Mg2Hg3Te5 (I-4m2)

Mg2Hg3Te5 was modelled from Mg2Cd3S5 (I-4m2; itself made from CdS by substitution) by replacing Cd by Hg, then replacing S by Te.

Method
r2SCAN: meta-GGA DFT (VASP), gave the structure
HSE06: hybrid DFT (VASP), at the r2SCAN geometry
PBEsol: plane-wave DFT (VASP), relaxed for itself

Computing times, on virtual CPUs of a shared Intel Xeon server
Method | k-points | One run
r2SCAN (VASP) | 5×5×5 | 6.9 min on 2 CPUs
PBEsol (VASP) | 5×5×5 | 2.3 min on 1 CPU
r2SCAN+rVV10 (VASP) | 5×5×5 | 10 min on 16 CPUs
TASK (VASP) | 5×5×5 | 3.4 min on 1 CPU
HSE06 (VASP) | 3×3×3 | 3.3 min on 16 CPUs
revM06 (VASP) | 3×3×3 | 4.7 min on 16 CPUs
One run is the wall time to compute the 10-atom cell from scratch, at fixed geometry with those k-points, plus any analysis of its bands, orbitals and charges, which differs between methods.

Spin-orbit coupling is left out of the properties listed below, though the crystal holds Hg and Te. Optical values are for the mean permittivity over polarisations, from direct transitions, broadened by 0.1 eV or more, and lack excitons, local fields and phonons. They have a k-mesh of their own (8×8×8), which can leave them a few per cent off. For HSE06 they come from the transitions of r2SCAN, all moved by the difference between the direct gaps, which can jump by a few tenths of an eV where that gap changes its k-point or its bands. The onset of absorption is not the band gap. In tests on known crystals, it was typically 23% too low in PBEsol and 8% too low in r2SCAN, but 9% too high with the hybrid HSE06. In tests on transparent crystals, the index at 589 nm was typically 11% too high in PBEsol and 6% too high in r2SCAN, and 3 or 4% off with the hybrid HSE06.

Structure
data_Mg2Hg3Te5
_symmetry_space_group_name_H-M 'I-4m2'
_symmetry_Int_Tables_number 119
_cell_length_a 4.642
_cell_length_b 4.642
_cell_length_c 32.307
_cell_angle_alpha 90
_cell_angle_beta 90
_cell_angle_gamma 90
loop_
_atom_site_label
_atom_site_fract_x
_atom_site_fract_y
_atom_site_fract_z
Mg1 0 0 0.4005
Te1 0 0.5 0.1478
Te2 0.5 0 0.0513
Te3 0.5 0 0.25
Hg1 0 0 0.1992
Hg2 0 0 0

Properties
Band gap (eV): r2SCAN gives 0.66, HSE06 gives 1.04, PBEsol gives 0.28
Formation energy (eV/atom): r2SCAN gives −0.526, PBEsol gives −0.401
Volume per atom (Å³): r2SCAN gives 34.81, PBEsol gives 34.11
Onset of strong absorption (10 per μm), in eV: r2SCAN gives 1.84, HSE06 gives 2.14, PBEsol gives 1.60
Reflectance at 589 nm (%): r2SCAN gives 33.7, HSE06 gives 29.2, PBEsol gives 36.2

In r2SCAN the gap is direct; the valence edge is mainly Te p; the conduction edge is mainly Hg s and Te s. revM06 typically makes a semiconductor's gap 1.3 eV too wide. The hybrid revM06 in the program VASP disagrees on the band gap, giving 2.32 eV.

Stability
At 0 K, PBEsol finds no imaginary vibration at the zone centre.